Crystal record: Ag8Cd (I4/mmm)

Ag8Cd was derived from Ag8In (I4/mmm) by replacing In by Cd.

How was it computed?
The geometry is from r2SCAN (500 eV cutoff) under symmetry constraints. Values from the hybrid HSE06, PBEsol and the machine-learned potential PET-MAD-S 1.6 follow a separate relaxation.

Computing times, on virtual CPUs of a shared AMD EPYC server
Method | k-points | One run
r2SCAN | 8×8×8 | 65 s on 1 CPU
PBEsol | 8×8×8 | 48 s on 1 CPU
r2SCAN+rVV10 | 8×8×8 | 42 s on 1 CPU
HSE06 | 8×8×8 | 48 s on 16 CPUs
PET-MAD-S 1.6 | n/a | under 1 s on 1 CPU
One run is the wall time to compute the 9-atom cell from scratch, at fixed geometry with those k-points, plus any analysis of its bands, orbitals and charges, which differs between methods.

HSE06 tends to make a metal's bands too wide and its moments too large, so a GGA is often nearer to measurement. The density of states is a broadened average over interpolated bands, and can be 20% or more from the value at the Fermi level itself.

Where are the atoms?
The crystal is tetragonal (I4/mmm). Its primitive cell in POSCAR format:
Ag8Cd
1.0
-4.3829 4.3829 2.0594
4.3829 -4.3829 2.0594
4.3829 4.3829 -2.0594
Ag Cd
8 1
Direct
0.332 0.332 0.6641
0.668 0.668 0.3359
0.332 0.668 0
0.668 0.332 0
0 0.3345 0.3345
0 0.6655 0.6655
0.3345 0 0.3345
0.6655 0 0.6655
0 0 0

What does the calculation predict?
Formation energy (eV/atom): r2SCAN gives −0.021, HSE06 gives −0.028, PBEsol gives −0.026, PET-MAD-S 1.6 gives −0.017
Volume per atom (Å³): r2SCAN gives 17.58, HSE06 gives 18.03, PBEsol gives 16.95, PET-MAD-S 1.6 gives 17.71
Bulk modulus (GPa): PET-MAD-S 1.6 gives 83
Density of states at E_F (states/eV per atom): r2SCAN gives 0.28, HSE06 gives 0.26, PBEsol gives 0.29
Highest phonon at Γ (cm⁻¹): PBEsol gives 153, PET-MAD-S 1.6 gives 139

It has no band gap in r2SCAN, and the states at the Fermi level are mainly Ag s and Ag p. It has none in HSE06 either.

What is known of its stability?
At 0 K, PBEsol finds no imaginary vibration at the zone centre.